Relaxed structures: Cs2HfBr6

The crystal structure of Cs2HfBr6 was changed from Fm-3m to P-3m1 or I4/m. The composition was held, and the atoms and the lattice relaxed within each structure's symmetry.

Cs2HfBr6 (Fm-3m), started as Fm-3m, relaxed in r2SCAN+D3(BJ):
{"group": "Fm-3m", "cell": {"a": 10.825}, "sites": [["Br", "24e", 0, 0, 0.2415], ["Cs", "8c", 0.25, 0.25, 0.25], ["Hf", "4a", 0, 0, 0]]}

Cs2HfBr6 (P-3m1), relaxed in r2SCAN:
{"group": "P-3m1", "cell": {"a": 7.672, "c": 6.406}, "sites": [["Br", "6i", 0.1619, 0.3239, 0.7674], ["Cs", "2d", "1/3", "2/3", 0.2538], ["Hf", "1a", 0, 0, 0]]}

Cs2HfBr6 (P-3m1), relaxed in PBEsol:
{"group": "P-3m1", "cell": {"a": 7.543, "c": 6.308}, "sites": [["Br", "6i", 0.1635, 0.327, 0.7647], ["Cs", "2d", "1/3", "2/3", 0.2471], ["Hf", "1a", 0, 0, 0]]}
